Relaxed structures: VZr5C6

In VZr5C6, every Zr atom was replaced by Ti or Ta. Each began in the structure of VZr5C6, and the atoms and the lattice relaxed within its symmetry.

VTa5C6 (C2/m), relaxed in r2SCAN (VASP):
{"group": "C2/m", "cell": {"a": 5.424, "b": 9.405, "c": 5.415, "beta": 109.43}, "sites": [["C", "4i", 0.2472, 0, 0.7518], ["C", "8j", 0.2473, 0.1654, 0.2473], ["Ta", "2d", 0, 0.5, 0.5], ["Ta", "4g", 0, 0.334, 0], ["Ta", "4h", 0, 0.1638, 0.5], ["V", "2a", 0, 0, 0]]}

VTa5C6 (C2/m), held on the lattice of VZr5C6, relaxed in r2SCAN (VASP):
{"group": "C2/m", "cell": {"a": 5.669, "b": 9.818, "c": 5.667, "beta": 109.5}, "sites": [["C", "4i", 0.2499, 0.5, 0.2514], ["C", "8j", 0.25, 0.3328, 0.7502], ["Ta", "2d", 0, 0.5, 0.5], ["Ta", "4g", 0, 0.3341, 0], ["Ta", "4h", 0, 0.1618, 0.5], ["V", "2a", 0, 0, 0]]}

VTa5C6 (C2/m), held on the lattice of VZr5C6, relaxed in PBEsol (GPAW):
{"group": "C2/m", "cell": {"a": 5.613, "b": 9.724, "c": 5.612, "beta": 109.49}, "sites": [["C", "4i", 0.2489, 0, 0.75], ["C", "8j", 0.2489, 0.1664, 0.2489], ["Ta", "2d", 0, 0.5, 0.5], ["Ta", "4g", 0, 0.334, 0], ["Ta", "4h", 0, 0.163, 0.5], ["V", "2a", 0, 0, 0]]}
